Relaxed structures: SrPb2Te3

One point defect at a time was put into SrPb2Te3: Te vacancy (next to 6 Pb); Te vacancy (next to 3 Pb and 3 Sr); Sr-on-Pb antisite. The perfect cell has 24 atoms. Its lattice was held, and the atoms relaxed.

A neutral Te vacancy (next to 6 Pb) in SrPb2Te3 (P-3m1), 24-atom cell, relaxed in HSE06:
23
Lattice="9.3104 0 0 -4.6552 8.0631 0 0 0 11.4317" pbc="T T T"
Sr -2.284 4.029 0.01
Sr 2.277 4.029 0.01
Sr -0.003 8.037 0.019
Te 2.286 1.345 1.979
Te 7.017 1.345 1.979
Te -0.003 5.369 1.953
Te 4.652 5.357 1.968
Pb -0.003 2.851 3.61
Pb 4.652 2.569 3.846
Pb -2.708 6.666 4.079
Pb 2.701 6.666 4.079
Te 2.363 4.036 5.708
Te 6.94 4.036 5.708
Te -0.003 8.029 5.713
Pb 4.652 5.636 7.113
Pb -0.003 5.336 7.597
Pb 2.519 1.297 7.699
Pb 6.784 1.297 7.699
Te -0.003 2.661 9.427
Te -2.322 6.724 9.436
Te 2.316 6.724 9.436
Te 4.652 2.646 9.492
Sr 4.652 8.052 11.409

A neutral Te vacancy (next to 6 Pb) in SrPb2Te3 (P-3m1), 24-atom cell, relaxed in PBEsol:
23
Lattice="9.1965 0 0 -4.5983 7.9644 0 0 0 11.3032" pbc="T T T"
Sr -2.269 3.967 0.025
Sr 2.262 3.967 0.025
Te 2.272 1.296 1.963
Te 6.918 1.296 1.963
Te -0.003 5.339 1.987
Te 4.595 5.286 1.958
Pb -0.003 2.767 3.663
Pb 4.595 2.589 3.804
Pb -2.56 6.641 3.997
Pb 2.553 6.641 3.997
Te -0.003 7.912 5.63
Te 2.322 3.969 5.652
Te 6.868 3.969 5.652
Pb 4.595 5.599 7.132
Pb -0.003 5.27 7.491
Pb 2.404 1.284 7.556
Pb 6.786 1.284 7.556
Te -0.003 2.612 9.333
Te 4.595 2.656 9.332
Te -2.318 6.61 9.322
Te 2.312 6.61 9.322
Sr 4.595 7.934 11.292
Sr -0.003 7.952 11.272

A neutral Te vacancy (next to 6 Pb) in SrPb2Te3 (P-3m1), 24-atom cell, relaxed in r2SCAN:
23
Lattice="9.3335 0 0 -4.6667 8.083 0 0 0 11.4528" pbc="T T T"
Sr -2.296 4.039 0.007
Sr 2.289 4.039 0.007
Sr -0.003 8.051 0.024
Te 2.295 1.347 1.977
Te 7.031 1.347 1.977
Te -0.003 5.375 1.955
Te 4.663 5.374 1.968
Pb -0.003 2.851 3.625
Pb 4.663 2.573 3.853
Pb -2.716 6.694 4.091
Pb 2.709 6.694 4.091
Te 2.368 4.049 5.72
Te 6.958 4.049 5.72
Te -0.003 8.047 5.72
Pb 4.663 5.664 7.131
Pb -0.003 5.344 7.608
Pb 2.516 1.296 7.706
Pb 6.811 1.296 7.706
Te -0.003 2.668 9.45
Te 4.663 2.647 9.506
Te -2.331 6.739 9.46
Te 2.324 6.739 9.46
Sr 4.663 8.072 11.43

A neutral Te vacancy (next to 6 Pb) in SrPb2Te3 (P-3m1), 24-atom cell, relaxed in r2SCAN+rVV10:
23
Lattice="9.2703 0 0 -4.6352 8.0283 0 0 0 11.3852" pbc="T T T"
Sr -2.29 4.003 0.011
Sr 2.283 4.003 0.011
Sr -0.003 7.997 0.007
Te 2.286 1.322 1.972
Te 6.977 1.322 1.972
Te -0.003 5.345 1.977
Te 4.632 5.333 1.964
Pb -0.003 2.805 3.663
Pb 4.632 2.588 3.831
Pb -2.642 6.686 4.052
Pb 2.635 6.686 4.052
Te 2.348 4.016 5.691
Te 6.916 4.016 5.691
Te -0.003 7.98 5.671
Pb 4.632 5.65 7.141
Pb 2.451 1.29 7.622
Pb 6.813 1.29 7.622
Pb -0.003 5.312 7.552
Te -0.003 2.64 9.397
Te 4.632 2.636 9.415
Te -2.326 6.678 9.398
Te 2.319 6.678 9.398
Sr 4.632 8.007 11.369

A neutral Te vacancy (next to 3 Pb and 3 Sr) in SrPb2Te3 (P-3m1), 24-atom cell, relaxed in HSE06:
{"group": "P3m1", "cell": {"a": 9.31, "c": 11.432}, "sites": [["Pb", "1a", 0, 0, 0.3333], ["Pb", "1c", "2/3", "1/3", 0.6686], ["Pb", "3d", 0.0157, 0.5078, 0.3408], ["Pb", "3d", 0.1461, 0.2923, 0.6665], ["Sr", "1b", "1/3", "2/3", 0.9927], ["Sr", "3d", 0.3491, 0.1746, 0.0027], ["Te", "1b", "1/3", "2/3", 0.5044], ["Te", "1c", "2/3", "1/3", 0.1761], ["Te", "3d", 0.166, 0.3319, 0.1659], ["Te", "3d", 0.3299, 0.1649, 0.498], ["Te", "3d", 0.5014, 0.0028, 0.8252]]}

A neutral Te vacancy (next to 3 Pb and 3 Sr) in SrPb2Te3 (P-3m1), 24-atom cell, relaxed in PBEsol:
{"group": "P3m1", "cell": {"a": 9.197, "c": 11.303}, "sites": [["Pb", "1a", 0, 0, 0.3333], ["Pb", "1c", "2/3", "1/3", 0.6638], ["Pb", "3d", 0.0126, 0.5063, 0.3407], ["Pb", "3d", 0.1505, 0.301, 0.6681], ["Sr", "1b", "1/3", "2/3", 0.995], ["Sr", "3d", 0.3453, 0.1726, 0.0003], ["Te", "1b", "1/3", "2/3", 0.5112], ["Te", "1c", "2/3", "1/3", 0.1749], ["Te", "3d", 0.1655, 0.3311, 0.1666], ["Te", "3d", 0.3322, 0.1661, 0.4977], ["Te", "3d", 0.5002, 0.0005, 0.8244]]}

A neutral Te vacancy (next to 3 Pb and 3 Sr) in SrPb2Te3 (P-3m1), 24-atom cell, relaxed in r2SCAN:
{"group": "P3m1", "cell": {"a": 9.333, "c": 11.453}, "sites": [["Pb", "1a", 0, 0, 0.3327], ["Pb", "1c", "2/3", "1/3", 0.6679], ["Pb", "3d", 0.0152, 0.5076, 0.341], ["Pb", "3d", 0.1461, 0.2923, 0.6675], ["Sr", "1b", "1/3", "2/3", 0.9928], ["Sr", "3d", 0.3487, 0.1743, 0.0023], ["Te", "1b", "1/3", "2/3", 0.5045], ["Te", "1c", "2/3", "1/3", 0.1749], ["Te", "3d", 0.1658, 0.3317, 0.1654], ["Te", "3d", 0.3301, 0.165, 0.4981], ["Te", "3d", 0.5012, 0.0024, 0.8254]]}

A neutral Te vacancy (next to 3 Pb and 3 Sr) in SrPb2Te3 (P-3m1), 24-atom cell, relaxed in r2SCAN+rVV10:
{"group": "P3m1", "cell": {"a": 9.27, "c": 11.385}, "sites": [["Pb", "1a", 0, 0, 0.3327], ["Pb", "1c", "2/3", "1/3", 0.6648], ["Pb", "3d", 0.0133, 0.5067, 0.3413], ["Pb", "3d", 0.1483, 0.2966, 0.6687], ["Sr", "1b", "1/3", "2/3", 0.9939], ["Sr", "3d", 0.3459, 0.173, 0.0008], ["Te", "1b", "1/3", "2/3", 0.5079], ["Te", "1c", "2/3", "1/3", 0.1743], ["Te", "3d", 0.1658, 0.3316, 0.166], ["Te", "3d", 0.3309, 0.1654, 0.498], ["Te", "3d", 0.5007, 0.0014, 0.8247]]}

A neutral Sr-on-Pb antisite in SrPb2Te3 (P-3m1), 24-atom cell, relaxed in HSE06:
{"group": "P3m1", "cell": {"a": 9.31, "c": 11.432}, "sites": [["Pb", "1c", "2/3", "1/3", 0.6652], ["Pb", "3d", 0.167, 0.334, 0.6638], ["Pb", "3d", 0.5, 0.0001, 0.3366], ["Sr", "1a", 0, 0, 0.336], ["Sr", "1b", "1/3", "2/3", 0.0001], ["Sr", "3d", 0.3337, 0.1669, 0.9993], ["Te", "1a", 0, 0, 0.8277], ["Te", "1b", "1/3", "2/3", 0.4998], ["Te", "1c", "2/3", "1/3", 0.1719], ["Te", "3d", 0.0007, 0.5004, 0.8281], ["Te", "3d", 0.168, 0.336, 0.1703], ["Te", "3d", 0.3366, 0.1683, 0.5016]]}

A neutral Sr-on-Pb antisite in SrPb2Te3 (P-3m1), 24-atom cell, relaxed in PBEsol:
{"group": "P3m1", "cell": {"a": 9.197, "c": 11.303}, "sites": [["Pb", "1c", "2/3", "1/3", 0.6659], ["Pb", "3d", 0.0001, 0.5, 0.3364], ["Pb", "3d", 0.1669, 0.3338, 0.6636], ["Sr", "1a", 0, 0, 0.3364], ["Sr", "1b", "1/3", "2/3", 0.0001], ["Sr", "3d", 0.3336, 0.1668, 0.9993], ["Te", "1a", 0, 0, 0.8278], ["Te", "1b", "1/3", "2/3", 0.4998], ["Te", "1c", "2/3", "1/3", 0.1717], ["Te", "3d", 0.0008, 0.5004, 0.8284], ["Te", "3d", 0.1679, 0.3357, 0.1702], ["Te", "3d", 0.3368, 0.1684, 0.5016]]}

A neutral Sr-on-Pb antisite in SrPb2Te3 (P-3m1), 24-atom cell, relaxed in r2SCAN:
{"group": "P3m1", "cell": {"a": 9.333, "c": 11.453}, "sites": [["Pb", "1c", "2/3", "1/3", 0.6649], ["Pb", "3d", 0.1671, 0.3341, 0.664], ["Pb", "3d", 0.5, 0.0001, 0.3365], ["Sr", "1a", 0, 0, 0.3361], ["Sr", "1b", "1/3", "2/3", 0.0002], ["Sr", "3d", 0.3337, 0.1669, 0.9993], ["Te", "1a", 0, 0, 0.8281], ["Te", "1b", "1/3", "2/3", 0.4998], ["Te", "1c", "2/3", "1/3", 0.1714], ["Te", "3d", 0.0007, 0.5004, 0.8286], ["Te", "3d", 0.1678, 0.3355, 0.1699], ["Te", "3d", 0.3365, 0.1682, 0.5015]]}

A neutral Sr-on-Pb antisite in SrPb2Te3 (P-3m1), 24-atom cell, relaxed in r2SCAN+rVV10:
{"group": "P3m1", "cell": {"a": 9.27, "c": 11.385}, "sites": [["Pb", "1c", "2/3", "1/3", 0.6649], ["Pb", "3d", 0.167, 0.3341, 0.6639], ["Pb", "3d", 0.5, 0, 0.3366], ["Sr", "1a", 0, 0, 0.336], ["Sr", "1b", "1/3", "2/3", 0.9999], ["Sr", "3d", 0.3337, 0.1668, 0.9994], ["Te", "1a", 0, 0, 0.828], ["Te", "1b", "1/3", "2/3", 0.4999], ["Te", "1c", "2/3", "1/3", 0.1716], ["Te", "3d", 0.0007, 0.5003, 0.8285], ["Te", "3d", 0.1679, 0.3357, 0.1701], ["Te", "3d", 0.3364, 0.1682, 0.5015]]}
